Sr4CrTaO8 (Cmmm)

The starting structure is that of Sr4CoNbO8 (Cmmm), with Co replaced by Cr, and Nb replaced by Ta.

Method
VASP relaxed the atoms and the lattice in PBE+U, with PBE PAW potentials (O, Cr_pv, Sr_sv, Ta_pv), a 520 eV cutoff, Gaussian smearing of 0.05 eV, U = 3.7 eV on Cr d and 4×3×3 k-points along the computed cell's own vectors. r2SCAN was run once at that geometry, with no U, from the same starting spins. Its potential for Cr has the 3p shell in the core. The spins are collinear and spin–orbit coupling is left out, so no moment has an orbital part. An atom's moment is the part within a sphere round it, so the atoms' moments needn't add up to the cell's. In a test, such moments on V to Ni lay typically 0.2 to 0.4 μB from measured ordered moments. In a test, a search of spin orders like the one below ended with antiparallel spins for three in four known antiferromagnets, and with parallel ones for seven in eight ferromagnets.

Computing times, on virtual CPUs of a shared server
Method | k-points | Work | Runs | Total CPU time
PBE+U (VASP) | 4×3×3 | 1 cell of 28 atoms, relaxed | 7 | 4 h
r2SCAN (VASP) | 4×3×3 | 1 cell of 28 atoms, fixed geometry | 1 | 72 min
A total includes any relaxation, mostly from another method's geometry, and further runs for band edges, spin states, other properties or references, whose cells and meshes can differ.

The PBE+U formation energy is against the pure elements, each relaxed by the same method but with no U on Cr. It includes the fitted corrections of Wang et al. (2021) that the Materials Project uses: −0.687 eV for each O and −1.999 eV for each Cr. In a test on known compounds, such values lay typically 0.05 eV per atom from measured enthalpies, and over 0.18 in one case of ten. It doesn't show whether the crystal is stable against other compounds.

Structure
The crystal is orthorhombic (Cmmm). Its 28-atom cell in POSCAR format:
Sr4CrTaO8
1.0
2.8072 -6.3852 0
5.6145 0 -5.6084
5.6145 0 5.6084
O Cr Sr Ta
16 2 8 2
Direct
0.6776 0.0806 0.0806
0.6805 0.0799 0.5799
0.3195 0.9201 0.4201
0.3224 0.4194 0.4194
0 0.0007 0.7484
0 0.9993 0.2516
0 0.7516 0.4993
0 0.2484 0.5007
0.6776 0.5806 0.5806
0.6805 0.5799 0.0799
0.3195 0.4201 0.9201
0.3224 0.9194 0.9194
0 0.5007 0.2484
0 0.4993 0.7516
0 0.2516 0.9993
0 0.7484 0.0007
0 0 0
0 0.5 0.5
0.2974 0.1756 0.1756
0.2905 0.1774 0.6774
0.7095 0.8226 0.3226
0.7026 0.3244 0.3244
0.2974 0.6756 0.6756
0.2905 0.6774 0.1774
0.7095 0.3226 0.8226
0.7026 0.8244 0.8244
0 0 0.5
0 0.5 0

Spin moments in μB, in the same order of atoms:
PBE+U: −0.01 0.00 0.00 0.01 −0.01 −0.01 0.01 0.01 0.01 0.00 0.00 −0.01 0.01 0.01 −0.01 −0.01 2.87 −2.87 0.00 0.00 0.00 0.00 0.00 0.00 0.00 0.00 0.00 0.00
r2SCAN: 0.01 0.00 0.00 −0.01 −0.01 −0.01 0.01 0.01 −0.01 0.00 0.00 0.01 0.01 0.01 −0.01 −0.01 2.79 −2.79 0.00 0.00 0.00 0.00 0.00 0.00 0.00 0.00 0.00 0.00

Results
Net spin moment of the 28-atom cell: PBE+U gives 0.00 μB, r2SCAN gives 0.00 μB
Formation energy: PBE+U gives −3.202 eV/atom
Volume: PBE+U gives 14.36 Å³ per atom

In PBE+U the state given has antiparallel spins that cancel, and a gap at the computed k-points. Its spins started with sizes of 4 μB on Cr. The cell was doubled to hold this order. The crystal was first relaxed from a start with parallel spins, and two other patterns of signs were then tried at that geometry. The lower lay 9 meV per atom of Cr below the first state, so it was relaxed in its turn and is the one given. The first had parallel spins, with a net moment of 6.00 μB for this cell. So small a difference leaves the true order open. The relaxation kept the symmetry of the atoms and their starting spins. Any distortions of under 0.02 Å were then averaged out.